Computed properties of NiPt3Te4 (Fmmm)

NiPt3Te4 was modelled from PtS (P42/mmc) by replacing 25% of the Pt by Ni in an ordered pattern, then replacing S by Te.

VASP relaxed the cell in r2SCAN, with PBE PAW potentials (Ni, Te, Pt), a 450 eV cutoff, Gaussian smearing of 0.1 eV. That geometry also served for the hybrid HSE06 (VASP). A copy was also relaxed with PBEsol (GPAW) and the machine-learned potential SevenNet-l3i5.

Computing times, on virtual CPUs of a shared Intel Xeon server
Method | k-points | One run
r2SCAN (VASP) | 8×8×8 | not given
r2SCAN (GPAW) | 8×8×8 | 13 min on 8 CPUs
PBEsol (GPAW) | 8×8×8 | 3.6 min on 8 CPUs
SCAN (VASP) | 8×8×8 | not given
TM (VASP) | 8×8×8 | not given
N12-SX (VASP) | 5×5×5 | not given
HSE06 (VASP) | 8×8×8 | not given
SevenNet-l3i5 | n/a | under 1 s on 1 CPU
PBEsol+DMFT (w2dynamics) | 6×6×6 | not given
One run is the wall time to compute the 8-atom cell from scratch, at fixed geometry with those k-points, plus any analysis of its bands, orbitals and charges, which differs between methods. HSE06 (VASP) takes its exact exchange from every second k-point along each axis. DMFT's k-points and times are for primitive cells, which can have fewer atoms, and one run covers its bands and all the iterations of its loop.

The properties listed below are for a state with no moment on Ni. HSE06 tends to make a metal's bands too wide and its moments too large, so a GGA is often nearer to measurement. The density of states is a broadened average over interpolated bands, and can be 20% or more from the value at the Fermi level itself.

data_NiPt3Te4
_symmetry_space_group_name_H-M 'Fmmm'
_symmetry_Int_Tables_number 69
_cell_length_a 7.755
_cell_length_b 7.909
_cell_length_c 13.438
_cell_angle_alpha 90
_cell_angle_beta 90
_cell_angle_gamma 90
loop_
_atom_site_label
_atom_site_fract_x
_atom_site_fract_y
_atom_site_fract_z
Te1 0.2425 0 0.1234
Ni1 0 0 0
Pt1 0 0 0.5
Pt2 0.25 0.25 0.25

At 0 K, SevenNet-l3i5 finds a vibration that is very soft or unstable.

Method | Formation energy (eV/atom) | Volume per atom (Å³) | Bulk modulus (GPa) | Density of states at E_F (states/eV per atom)
r2SCAN | −0.237 | 25.75 | n/a | 0.14
HSE06 | n/a | n/a | n/a | 0.06
PBEsol | −0.135 | 25.21 | n/a | 0.18
SevenNet-l3i5 | −0.237 | 26.09 | 74 | n/a

It has no band gap in r2SCAN, and the states at the Fermi level are mainly Te p, Ni d and Pt d. It has none in HSE06 either. Local-orbital AM05 in the program SIESTA disagrees on the density of states at E_F, giving 0.41 states/eV per atom. Dynamical mean-field theory (PBEsol+DMFT in w2dynamics; U = 8.5 eV and J = 0.93 eV on Ni d; a static U of 2 eV on Te p) describes the paramagnet at 600 K. Such results depend on U and J, and some true Mott insulators stay metals. The paramagnet is a Fermi liquid. It has a mass enhancement of 1.3 and no large unscreened d moment.